Relaxed structures: MgHgZn2O4

Films of MgHgZn2O4 with (11-20) faces were cut to different thicknesses. Each has the bulk's composition, and bare surfaces. Indices refer to the conventional cell of the ordered crystal (P3m1). The in-plane lattice was held at the bulk's, and all atoms relaxed.

The (11-20) surface of MgHgZn2O4 (P3m1), 5.0 Å film, relaxed in PBE (VASP):
24
Lattice="11.2466 0 0 0 5.7953 0 0 0 16.3459" pbc="T T F"
O 9.509 5.015 6.251
Hg 8.055 3.574 6.38
O 6.118 2.81 6.526
O 0.916 2.764 6.578
O 3.462 4.749 6.611
Mg 2.789 2.949 6.683
Zn 11.223 4.38 6.752
Zn 5.304 4.564 6.798
Hg 8.62 0.422 8.173
Zn 0.138 1.787 8.173
O 3.526 1.844 8.173
Zn 5.561 1.776 8.173
O 9.46 2.382 8.173
O 0.747 5.649 8.173
O 6.23 5.694 8.173
Mg 2.756 5.766 8.173
Zn 5.304 4.564 9.548
Zn 11.223 4.38 9.594
Mg 2.789 2.949 9.663
O 3.462 4.749 9.735
O 0.916 2.764 9.768
O 6.118 2.81 9.82
Hg 8.055 3.574 9.966
O 9.509 5.015 10.095

The (11-20) surface of MgHgZn2O4 (P3m1), 6.7 Å film, relaxed in PBE (VASP):
32
Lattice="11.2466 0 0 0 5.7953 0 0 0 18.0189" pbc="T T F"
O 9.521 4.965 6.15
Hg 8.059 3.531 6.322
O 6.117 2.797 6.518
O 0.886 2.833 6.603
O 3.471 4.73 6.644
Mg 2.759 2.96 6.717
Zn 11.225 4.473 6.847
Zn 5.303 4.529 6.898
Hg 8.495 0.281 8.021
Zn 0.114 1.819 8.093
Zn 5.509 1.798 8.132
O 9.419 2.258 8.063
O 3.483 1.863 8.182
O 0.79 5.714 8.178
O 6.162 5.703 8.206
Mg 2.798 5.766 8.16
O 0.79 2.816 9.841
O 6.162 2.806 9.813
O 3.483 4.761 9.837
Mg 2.798 2.868 9.859
Zn 0.114 4.717 9.926
Zn 5.509 4.696 9.887
Hg 8.495 3.178 9.998
O 9.419 5.155 9.956
Zn 5.303 1.631 11.121
Zn 11.225 1.575 11.172
Mg 2.759 0.063 11.302
O 3.471 1.833 11.374
O 0.886 5.73 11.416
O 6.117 5.695 11.501
Hg 8.059 0.634 11.697
O 9.521 2.067 11.868

The (11-20) surface of MgHgZn2O4 (P3m1), 8.4 Å film, relaxed in PBE (VASP):
40
Lattice="11.2466 0 0 0 5.7953 0 0 0 19.6918" pbc="T T F"
O 9.52 4.948 6.08
Hg 8.042 3.53 6.277
O 6.105 2.811 6.54
O 0.891 2.836 6.614
Mg 2.761 2.967 6.727
O 3.462 4.741 6.657
Zn 11.215 4.467 6.811
Zn 5.296 4.549 6.9
Hg 8.531 0.239 7.976
O 9.433 2.237 7.961
Zn 5.494 1.816 8.178
Zn 0.139 1.858 8.154
O 3.473 1.859 8.189
O 0.766 5.721 8.175
O 6.17 5.732 8.194
Mg 2.776 5.77 8.177
O 0.847 2.825 9.846
O 6.028 2.846 9.846
Mg 2.865 2.861 9.846
Hg 8.347 2.944 9.846
Zn 0.129 4.729 9.846
O 3.431 4.806 9.846
Zn 5.461 4.794 9.846
O 9.399 4.979 9.846
Zn 5.494 1.816 11.514
Zn 0.139 1.858 11.538
O 3.473 1.859 11.503
O 0.766 5.721 11.516
O 6.17 5.732 11.498
Mg 2.776 5.77 11.514
Hg 8.531 0.239 11.716
O 9.433 2.237 11.731
Zn 5.296 4.549 12.792
Zn 11.215 4.467 12.881
Mg 2.761 2.967 12.965
O 3.462 4.741 13.035
O 0.891 2.836 13.078
O 6.105 2.811 13.152
Hg 8.042 3.53 13.415
O 9.52 4.948 13.611
